Relaxed structures: SrYAl4

One point defect at a time was put into SrYAl4: Al vacancy; Sr vacancy; Sr interstitial. The perfect cell has 24 atoms. Its lattice was held, and the atoms relaxed.

SrYAl4 (F-43m), relaxed in PBEsol:
{"group": "F-43m", "cell": {"a": 7.98}, "sites": [["Al", "16e", 0.1245, 0.1245, 0.6245], ["Sr", "4a", 0, 0, 0], ["Y", "4c", 0.25, 0.25, 0.25]]}

A neutral Al vacancy in SrYAl4 (F-43m), 24-atom cell, relaxed in r2SCAN:
{"group": "R3m", "cell": {"a": 11.366, "c": 13.921}, "sites": [["Al", "9b", 0.0006, 0.5003, 0.3748], ["Al", "9b", 0.0815, 0.163, 0.5452], ["Al", "9b", 0.1661, 0.083, 0.2019], ["Al", "18c", 0.0007, 0.251, 0.8748], ["Sr", "3a", 0, 0, 0.994], ["Sr", "9b", 0.0062, 0.5031, 0.0003], ["Y", "3a", 0, 0, 0.7531], ["Y", "9b", 0.007, 0.5035, 0.7541]]}

A neutral Al vacancy in SrYAl4 (F-43m), 24-atom cell, relaxed in PBEsol:
{"group": "R3m", "cell": {"a": 11.286, "c": 13.822}, "sites": [["Al", "9b", 0.0008, 0.5004, 0.3749], ["Al", "9b", 0.0815, 0.1629, 0.5438], ["Al", "9b", 0.1658, 0.0829, 0.2032], ["Al", "18c", 0.0007, 0.2508, 0.8749], ["Sr", "3a", 0, 0, 0.9948], ["Sr", "9b", 0.0055, 0.5028, 0], ["Y", "3a", 0, 0, 0.7524], ["Y", "9b", 0.0067, 0.5033, 0.754]]}

A neutral Sr vacancy in SrYAl4 (F-43m), 24-atom cell, relaxed in r2SCAN:
{"group": "P-43m", "cell": {"a": 8.037}, "sites": [["Al", "4e", 0.3758, 0.3758, 0.6242], ["Al", "12i", 0.1253, 0.1253, 0.6237], ["Sr", "3c", 0, 0.5, 0.5], ["Y", "4e", 0.2336, 0.2336, 0.2336]]}

A neutral Sr vacancy in SrYAl4 (F-43m), 24-atom cell, relaxed in PBEsol:
{"group": "P-43m", "cell": {"a": 7.98}, "sites": [["Al", "4e", 0.3758, 0.3758, 0.6242], ["Al", "12i", 0.1253, 0.1253, 0.6236], ["Sr", "3c", 0, 0.5, 0.5], ["Y", "4e", 0.2337, 0.2337, 0.2337]]}

A neutral Sr interstitial in SrYAl4 (F-43m), 24-atom cell, relaxed in r2SCAN:
25
Lattice="-8.037 0 0 0 0 8.037 0 8.037 0" pbc="T T T"
Sr -4.161 4.142 0.025
Sr -7.641 7.842 0.396
Al -4.94 1.06 1.016
Al -7.054 2.958 0.983
Al -1.001 4.992 1.004
Al -3.01 7.07 1.093
Y -2.055 2.007 1.879
Y -5.986 5.999 2.051
Al -5.148 3.021 2.889
Al -3.107 4.956 2.912
Al -7.021 1.06 3.097
Al -1.04 7.067 3.196
Sr -8.012 4.142 3.876
Sr -4.03 7.886 4.007
Al -1.058 1.419 4.733
Al -3.376 2.714 4.661
Al -5.125 4.956 4.93
Al -6.944 7.07 5.027
Y -6.158 2.007 5.982
Sr -2.073 4.851 5.964
Y -1.515 7.367 6.522
Al -3.304 1.419 6.979
Al -7.033 4.992 7.036
Al -4.841 7.067 6.997
Al -0.858 2.442 7.179

A neutral Sr interstitial in SrYAl4 (F-43m), 24-atom cell, relaxed in PBEsol:
25
Lattice="-7.9801 0 0 0 0 7.9801 0 7.9801 0" pbc="T T T"
Sr -4.135 4.116 0.03
Sr -7.59 7.782 0.39
Al -4.916 1.047 1.028
Al -7.005 2.938 0.975
Al -0.997 4.952 0.992
Al -2.99 7.027 1.082
Y -2.041 1.992 1.865
Y -5.941 5.957 2.039
Al -5.107 3.01 2.873
Al -3.075 4.918 2.891
Al -6.952 1.047 3.064
Al -1.036 7.011 3.168
Sr -7.95 4.116 3.845
Sr -3.998 7.823 3.982
Al -3.339 2.68 4.641
Al -1.027 1.41 4.676
Al -5.089 4.918 4.905
Al -6.898 7.027 4.99
Y -6.115 1.992 5.939
Sr -2.062 4.834 5.918
Y -1.507 7.334 6.473
Al -4.812 7.011 6.944
Al -3.304 1.41 6.953
Al -6.988 4.952 6.983
Al -0.86 2.423 7.12
